Relaxed structures: In2Ga2As3Sb

Films of In2Ga2As3Sb with (010) faces were cut to different thicknesses. Each has the bulk's composition, and bare surfaces. Indices refer to the conventional cell of the ordered crystal (Cm). The in-plane lattice was held at the bulk's, and all atoms relaxed.

The (010) surface of In2Ga2As3Sb (Cm), 4.2 Å film, relaxed in PBEsol (GPAW):
16
Lattice="7.3644 0.0001 0 -2.432 13.7856 0 0 0 15.1131" pbc="T T F"
Sb 3.407 12.92 5.903
As -1.288 9.353 6.18
As 3.388 2.438 6.407
As 1.149 5.792 6.409
In 3.874 10.428 7.096
Ga 3.779 0.148 7.199
Ga 1.447 3.568 7.416
In -0.941 7.05 7.372
In 0.275 0.157 7.741
Ga 0.231 10.46 7.697
Ga 2.563 7.041 7.914
In 5.09 3.535 8.017
As 2.172 9.331 8.706
As -0.067 12.685 8.704
As -0.072 2.46 8.933
Sb 4.623 6.027 9.21

The (010) surface of In2Ga2As3Sb (Cm), 6.3 Å film, relaxed in PBEsol (GPAW):
24
Lattice="7.3644 0.0001 0 -2.432 13.7856 0 0 0 17.2261" pbc="T T F"
Sb 3.573 13.054 6.061
As 3.483 2.473 6.268
As 1.46 5.944 6.34
As -1.003 9.649 6.333
In -0.837 7.09 6.817
Ga 3.685 0.134 6.945
In 3.899 10.395 6.872
Ga 1.414 3.577 6.991
As -0.151 2.539 8.613
In 4.587 3.148 8.613
Sb 4.704 5.954 8.613
Ga 2.172 6.738 8.613
As 2.231 9.267 8.613
Ga -0.118 10.202 8.613
As -0.122 12.738 8.613
In 4.726 13.657 8.613
Ga 1.414 3.577 10.235
Ga 3.685 0.134 10.281
In -0.837 7.09 10.409
In 3.899 10.395 10.354
As 1.46 5.944 10.886
As -1.003 9.649 10.893
As 3.483 2.473 10.958
Sb 3.573 13.054 11.165

The (010) surface of In2Ga2As3Sb (Cm), 8.5 Å film, relaxed in PBEsol (GPAW):
32
Lattice="7.3644 0.0001 0 -2.432 13.7856 0 0 0 19.3392" pbc="T T F"
Sb 3.569 13.031 5.956
As 3.508 2.469 6.29
As 1.422 5.954 6.309
As -1.041 9.65 6.337
In -0.83 7.116 6.947
In 3.911 10.448 6.993
Ga 3.796 0.164 7.064
Ga 1.496 3.635 7.112
In 4.914 13.754 8.339
In 4.755 3.214 8.502
Ga 2.216 6.802 8.498
Ga -0.069 10.275 8.526
As 2.234 9.291 8.643
As -0.024 2.589 8.712
Sb 4.719 6 8.7
As -0.015 12.785 8.721
As 1.201 5.892 10.618
As -1.24 9.482 10.628
Sb 3.503 12.893 10.639
As 3.45 2.398 10.696
Ga 1.147 3.382 10.813
In 3.539 10.107 10.837
Ga 1 13.695 10.841
In 6.13 6.861 11.001
Ga 0.28 10.527 12.227
In 5.127 3.555 12.346
Ga 2.58 7.057 12.275
In 0.386 0.223 12.392
As 0.175 2.757 13.002
As 2.292 9.362 13.049
As 0.206 12.847 13.03
Sb 4.785 6.139 13.384

The (010) surface of In2Ga2As3Sb (Cm), 10.6 Å film, relaxed in PBEsol (GPAW):
40
Lattice="7.3644 0.0001 0 -2.432 13.7856 0 0 0 21.4523" pbc="T T F"
Sb 3.59 13.053 5.982
As 3.526 2.487 6.295
As 1.502 5.981 6.371
As -0.991 9.713 6.39
In -0.759 7.165 6.871
Ga 3.795 0.178 7.038
In 3.934 10.461 6.983
Ga 1.512 3.644 7.104
In 4.885 13.75 8.407
In 4.741 3.218 8.539
Sb 4.756 6.002 8.532
Ga 2.262 6.801 8.593
As 2.25 9.292 8.618
Ga -0.046 10.295 8.609
As -0.04 2.593 8.673
As -0.028 12.796 8.673
As 3.453 2.425 10.726
Ga 1.146 3.393 10.726
As 1.293 5.904 10.726
In -1.137 6.901 10.726
As -1.152 9.54 10.726
In 3.61 10.139 10.726
Sb 3.517 12.939 10.726
Ga 0.996 13.736 10.726
As -0.04 2.593 12.779
As 2.25 9.292 12.835
Ga -0.046 10.295 12.844
As -0.028 12.796 12.779
In 4.741 3.218 12.913
Sb 4.756 6.002 12.921
Ga 2.262 6.801 12.859
In 4.885 13.75 13.045
Ga 1.512 3.644 14.348
Ga 3.795 0.178 14.415
In 3.934 10.461 14.47
In -0.759 7.165 14.581
As 1.502 5.981 15.081
As -0.991 9.713 15.063
As 3.526 2.487 15.157
Sb 3.59 13.053 15.47
